Crystal record: TiMoPtNi (Pmmm)

TiMoPtNi was modelled from VMoPtNi (Pmmm) by replacing V by Ti.

How was it computed?
The geometry is from r2SCAN (our DFT code, 500 eV cutoff) under symmetry constraints. Values from the hybrid HSE06 (our DFT code) follow a separate relaxation.

Computing times, on virtual CPUs of a shared AMD EPYC server
Method | k-points | One run
r2SCAN (our DFT code) | 11×11×10 | 59 s on 1 CPU
TM (VASP) | 11×11×10 | not given
SCAN (VASP) | 11×11×10 | not given
HSE06 (our DFT code) | 9×9×8 | 50 s on 4 CPUs
HSEsol (our DFT code) | 9×9×8 | 46 s on 4 CPUs
One run is the wall time to compute the 4-atom cell from scratch, at fixed geometry with those k-points, plus any analysis of its bands, orbitals and charges, which differs between methods.

The properties listed below are for a state with no moment on Ni. The plasma energy is the unscreened one, from the bands' slopes on the Fermi surface, which was sampled on a fine grid of its own, and not on the k-mesh. It is not the plasmon's energy, which is shifted by transitions between bands. Among metals that have been measured, Drude fits to optical data mostly come within 10% of such values for simple and noble metals. They are up to about 40% lower for transition metals and their compounds, and lower still for strongly correlated ones. The mean over directions is a root mean square. Spin-orbit coupling can matter with Pt: in tests on metals with 5d elements, it lowered the plasma energy by 5% typically and 17% at most. The resistivity is only the part that phonons cause in a perfect, ordered crystal, by the Boltzmann equation with harmonic phonons and no thermal expansion. In tests, half of 74 compounds measured 1.1 to 2 times r2SCAN's value, or 1.2 to 2.1 times PBEsol's, in part from their defects. A quarter measured more, carbides often several times as much, and a few about a third less than was computed. Spin-orbit coupling is left out, and can matter with Pt: in tests with Ta, W, Re, Ir and Pt, leaving it out put the resistivity 4 to 36% low. The mean over directions is the inverse of the mean conductivity, and is near a polycrystal's value. HSE06 tends to make a metal's bands too wide and its moments too large, so a GGA is often nearer to measurement.

What does the calculation predict?
Formation energy (eV/atom): r2SCAN gives −0.429, HSE06 gives −0.406
Volume per atom (Å³): r2SCAN gives 14.03, HSE06 gives 13.89
Resistivity from phonons at 300 K (mean over directions), in μΩ cm: r2SCAN gives 15.2
Drude plasma energy (mean over directions), in eV: r2SCAN gives 5.30

It has no band gap in r2SCAN, and the states at the Fermi level are mainly Mo d and Ni d. It has none in HSE06 or HSEsol either.

What is known of its stability?
At 0 K, r2SCAN finds no imaginary vibration in a supercell of 192 atoms.

Where are the atoms?
The crystal is orthorhombic (Pmmm). Its primitive cell in POSCAR format:
TiMoPtNi
1.0
3.6792 0 0
0 3.8624 0
0 0 3.9504
Ti Ni Mo Pt
1 1 1 1
Direct
0 0 0
0 0.5 0.5
0.5 0.5 0
0.5 0 0.5